GaAlBi2 (Pmc21)

GaAlBi2 was derived from GaAlSb2 (Pmc21; itself made from AlSb by substitution) by replacing Sb by Bi.

We optimised the atoms and lattice with plane-wave r2SCAN in VASP, keeping the symmetry. For comparison we relaxed it with PBEsol (VASP) and the machine-learned potential MACE-MPA-0.

Computing times, on virtual CPUs of a shared server
Method | k-points | One run
r2SCAN (VASP) | 8×5×5 | not given
PBEsol (VASP) | 8×5×5 | not given
rSCAN (GPAW) | 8×5×5 | 4.1 min on 8 CPUs
MACE-MPA-0 | n/a | under 1 s on 1 CPU
One run is the wall time to compute the 8-atom cell from scratch, at fixed geometry with those k-points, plus any analysis of its bands, orbitals and charges, which differs between methods.

The density of states is a broadened average over interpolated bands, and can be 20% or more from the value at the Fermi level itself. The orbitals' densities at the program's own Fermi level add up to more than the r2SCAN density of states. Two such values in three are over 10% too low, and some by half.

data_GaAlBi2
_symmetry_space_group_name_H-M 'Pmc21'
_symmetry_Int_Tables_number 26
_cell_length_a 4.484
_cell_length_b 7.756
_cell_length_c 7.391
_cell_angle_alpha 90
_cell_angle_beta 90
_cell_angle_gamma 90
loop_
_atom_site_label
_atom_site_fract_x
_atom_site_fract_y
_atom_site_fract_z
Al1 0 0.6667 0.0007
Ga1 0.5 0.1653 0.0006
Bi1 0.5 0.1673 0.374
Bi2 0 0.6677 0.3749

Formation energy (eV/atom): r2SCAN gives 0.005, PBEsol gives 0.096, MACE-MPA-0 gives 0.038
Volume per atom (Å³): r2SCAN gives 32.13, PBEsol gives 31.85, MACE-MPA-0 gives 33.04
Bulk modulus (GPa): MACE-MPA-0 gives 44
Density of states at E_F (states/eV per atom): r2SCAN gives 0.02, PBEsol gives 0.05

It has no band gap in r2SCAN. Local-orbital PBE in the program CP2K has no result, as its relaxation didn't settle in 14 steps.

At 0 K, MACE-MPA-0 finds no imaginary vibration in a supercell of 64 atoms.